Crystal record: CaMg3Sc2Ag6 (I4mm)

This crystal was derived from Ca2ScAg3 (P4/mmm) by replacing 75% of the Ca by Mg in an ordered pattern.

r2SCAN: meta-GGA DFT (our DFT code), gave the structure
PBEsol: plane-wave DFT (our DFT code), relaxed for itself
PET-OMAD-S: machine-learned potential, relaxed for itself

Computing times, on virtual CPUs of a shared Intel Xeon server
Method | k-points | One run
r2SCAN (our DFT code) | 7×7×7 | 3.8 min on 2 CPUs
PBEsol (our DFT code) | 7×7×7 | 4.7 min on 1 CPU
r2SCAN+D3(BJ)-ATM (our DFT code) | 7×7×7 | 4.4 min on 1 CPU
PET-OMAD-S | n/a | under 1 s on 1 CPU
One run is the wall time to compute the 12-atom cell from scratch, at fixed geometry with those k-points, plus any analysis of its bands, orbitals and charges, which differs between methods.

The density of states is a broadened average over interpolated bands, and can be 20% or more from the value at the Fermi level itself.

The crystal is tetragonal (I4mm). Its primitive cell in fractional coordinates:
a, b, c = 4.83, 4.83, 10.798 Å; α, β, γ = 102.92°, 102.92°, 90°
Mg 0.1675 0.1675 0.3351
Mg 0.6612 0.6612 0.3224
Mg 0.3333 0.3333 0.6666
Ca 0.8319 0.8319 0.6638
Sc 0.0067 0.0067 0.0134
Sc 0.4992 0.4992 0.9985
Ag 0.2398 0.7398 0.4796
Ag 0.7398 0.2398 0.4796
Ag 0.0856 0.5856 0.1712
Ag 0.5856 0.0856 0.1712
Ag 0.4247 0.9247 0.8493
Ag 0.9247 0.4247 0.8493

Property | Method and value
Formation energy (eV/atom) | r2SCAN gives −0.231, PBEsol gives −0.261, PET-OMAD-S gives −0.258
Volume per atom (Å³) | r2SCAN gives 19.91, PBEsol gives 19.40, PET-OMAD-S gives 19.39
Bulk modulus (GPa) | PBEsol gives 68, PET-OMAD-S gives 63
Density of states within 0.4 eV of E_F (states/eV per atom) | r2SCAN gives 0.49, PBEsol gives 0.54

It has no band gap in r2SCAN. GAM in the program VASP disagrees on the formation energy, giving −0.078 eV/atom.

At 0 K, r2SCAN finds no imaginary vibration at the zone centre. Its r2SCAN energy of mixing from Ca2ScAg3 and Mg2ScAg3 in the P4/mmm structure is +12 meV/atom.